Crystal record: HfTi2NbSi8 (Amm2)

The starting structure is that of TiSi2 (Cmcm), with 1/4 of the Ti replaced by Nb and 1/4 of the Ti replaced by Hf in one ordered arrangement.

How was it computed?
The geometry is from PBEsol (VASP, 450 eV cutoff) under symmetry constraints. Values from the machine-learned potential SevenNet-l3i5 follow a separate relaxation.

Computing times, on virtual CPUs of a shared server
Method | k-points | One run
PBEsol (VASP) | 9×9×4 | 4.8 min on 2 CPUs
r2SCAN+rVV10 (VASP) | 9×9×4 | 4.7 min on 8 CPUs
SevenNet-l3i5 | n/a | under 1 s on 1 CPU
One run is the wall time to compute the 12-atom cell from scratch, at fixed geometry with those k-points, plus any analysis of its bands, orbitals and charges, which differs between methods.

The density of states is a broadened average over interpolated bands, and can be 20% or more from the value at the Fermi level itself.

Where are the atoms?
{"space_group": "Amm2 (No. 38)", "abc_angstrom": [7.181, 3.548, 13.732], "angles": [90, 90, 90], "sites": [["Si", "2b", 0.5, 0, 0.5682], ["Si", "4c", 0.2563, 0, 0.4479], ["Si", "2b", 0.5, 0, 0.2453], ["Si", "4c", 0.2507, 0, 0.7457], ["Si", "2a", 0, 0, 0.5619], ["Si", "2a", 0, 0, 0.2442], ["Ti", "4c", 0.2511, 0, 0.1027], ["Nb", "2b", 0.5, 0, 0.8918], ["Hf", "2a", 0, 0, 0.8961]]}

What is known of its stability?
At 0 K, SevenNet-l3i5 finds no imaginary vibration in a supercell of 24 atoms.

What does the calculation predict?
Formation energy (eV/atom): PBEsol gives −0.625, SevenNet-l3i5 gives −0.565
Volume per atom (Å³): PBEsol gives 14.58, SevenNet-l3i5 gives 15.04
Bulk modulus (GPa): SevenNet-l3i5 gives 149
Density of states within 0.4 eV of E_F (states/eV per atom): PBEsol gives 0.34

It has no band gap in PBEsol.